Relaxed structures: HfMnCoPt

Biaxial strain was applied to HfMnCoPt in the (001) plane. Positive strain is tensile. Indices refer to the conventional cell of the ordered crystal (Pmmm). On the tetragonal axes of the simpler crystal in which Hf and Mn aren't told apart, (001) is of the type {100}. The atoms and the rest of the lattice relaxed, so that the only stress is the imposed one.

HfMnCoPt (Pmmm), -1% biaxial strain in the (001) plane, spin-polarized, relaxed in PBEsol:
{"group": "Pmmm", "cell": {"a": 3.624, "b": 3.829, "c": 4.087}, "sites": [["Co", "1f", 0.5, 0.5, 0], ["Hf", "1a", 0, 0, 0], ["Mn", "1g", 0, 0.5, 0.5], ["Pt", "1d", 0.5, 0, 0.5]]}

HfMnCoPt (Pmmm), -0.5% biaxial strain in the (001) plane, spin-polarized, relaxed in PBEsol:
{"group": "Pmmm", "cell": {"a": 3.642, "b": 3.848, "c": 4.066}, "sites": [["Co", "1f", 0.5, 0.5, 0], ["Hf", "1a", 0, 0, 0], ["Mn", "1g", 0, 0.5, 0.5], ["Pt", "1d", 0.5, 0, 0.5]]}

HfMnCoPt (Pmmm), +0.5% biaxial strain in the (001) plane, spin-polarized, relaxed in PBEsol:
{"group": "Pmmm", "cell": {"a": 3.679, "b": 3.887, "c": 4.023}, "sites": [["Co", "1f", 0.5, 0.5, 0], ["Hf", "1a", 0, 0, 0], ["Mn", "1g", 0, 0.5, 0.5], ["Pt", "1d", 0.5, 0, 0.5]]}

HfMnCoPt (Pmmm), +1% biaxial strain in the (001) plane, spin-polarized, relaxed in PBEsol:
{"group": "Pmmm", "cell": {"a": 3.697, "b": 3.906, "c": 4.0}, "sites": [["Co", "1f", 0.5, 0.5, 0], ["Hf", "1a", 0, 0, 0], ["Mn", "1g", 0, 0.5, 0.5], ["Pt", "1d", 0.5, 0, 0.5]]}

HfMnCoPt (Pmmm), +1% biaxial strain in the (001) plane, other dimensions held, spin-polarized, relaxed in PBEsol:
{"group": "Pmmm", "cell": {"a": 3.697, "b": 3.906, "c": 4.045}, "sites": [["Co", "1f", 0.5, 0.5, 0], ["Hf", "1a", 0, 0, 0], ["Mn", "1g", 0, 0.5, 0.5], ["Pt", "1d", 0.5, 0, 0.5]]}
